Relaxed structures: Sn2PbSeTe2

One point defect at a time was put into Sn2PbSeTe2: Pb vacancy; Sn vacancy (next to 6 Te); Pb-on-Sn antisite (next to 6 Te). The perfect cell has 24 atoms. Its lattice was held, and the atoms relaxed.

Sn2PbSeTe2 (P3m1), relaxed in PBEsol (Quantum ESPRESSO):
{"group": "P3m1", "cell": {"a": 4.389, "c": 10.8}, "sites": [["Pb", "1a", 0, 0, 0.5108], ["Se", "1b", "1/3", "2/3", 0.6786], ["Sn", "1b", "1/3", "2/3", 0.1596], ["Sn", "1c", "2/3", "1/3", 0.8185], ["Te", "1a", 0, 0, 0.9959], ["Te", "1c", "2/3", "1/3", 0.3366]]}

A neutral Pb vacancy in Sn2PbSeTe2 (P3m1), 24-atom cell, relaxed in PBEsol (Quantum ESPRESSO):
{"group": "P3m1", "cell": {"a": 8.777, "c": 10.8}, "sites": [["Pb", "3d", 0.3367, 0.1684, 0.4848], ["Se", "1a", 0, 0, 0.3295], ["Se", "3d", 0.5094, 0.0188, 0.3243], ["Sn", "1a", 0, 0, 0.8204], ["Sn", "1c", "2/3", "1/3", 0.1793], ["Sn", "3d", 0.0027, 0.5014, 0.8365], ["Sn", "3d", 0.1656, 0.3311, 0.1786], ["Te", "1b", "1/3", "2/3", 0.0096], ["Te", "1c", "2/3", "1/3", 0.6693], ["Te", "3d", 0.17, 0.34, 0.6698], ["Te", "3d", 0.3275, 0.1637, 0.0083]]}

A neutral Sn vacancy (next to 6 Te) in Sn2PbSeTe2 (P3m1), 24-atom cell, relaxed in PBEsol (Quantum ESPRESSO):
{"group": "P3m1", "cell": {"a": 8.777, "c": 10.8}, "sites": [["Pb", "1b", "1/3", "2/3", 0.5073], ["Pb", "3d", 0.3355, 0.1677, 0.4824], ["Se", "1a", 0, 0, 0.3278], ["Se", "3d", 0.5015, 0.0029, 0.328], ["Sn", "1c", "2/3", "1/3", 0.1603], ["Sn", "3d", 0.0024, 0.5012, 0.8322], ["Sn", "3d", 0.1661, 0.3323, 0.1746], ["Te", "1b", "1/3", "2/3", 0.0074], ["Te", "1c", "2/3", "1/3", 0.6691], ["Te", "3d", 0.1623, 0.3245, 0.6742], ["Te", "3d", 0.3277, 0.1638, 0.0056]]}

A neutral Pb-on-Sn antisite (next to 6 Te) in Sn2PbSeTe2 (P3m1), 24-atom cell, relaxed in PBEsol (Quantum ESPRESSO):
{"group": "P3m1", "cell": {"a": 8.777, "c": 10.8}, "sites": [["Pb", "1a", 0, 0, 0.8375], ["Pb", "1b", "1/3", "2/3", 0.4835], ["Pb", "3d", 0.3334, 0.1667, 0.4883], ["Se", "1a", 0, 0, 0.3234], ["Se", "3d", 0.0009, 0.5005, 0.3231], ["Sn", "1c", "2/3", "1/3", 0.1832], ["Sn", "3d", 0.1667, 0.3334, 0.1808], ["Sn", "3d", 0.5, 0.0001, 0.8394], ["Te", "1b", "1/3", "2/3", 0.0052], ["Te", "1c", "2/3", "1/3", 0.6648], ["Te", "3d", 0.1689, 0.3379, 0.6619], ["Te", "3d", 0.338, 0.169, 0.0072]]}
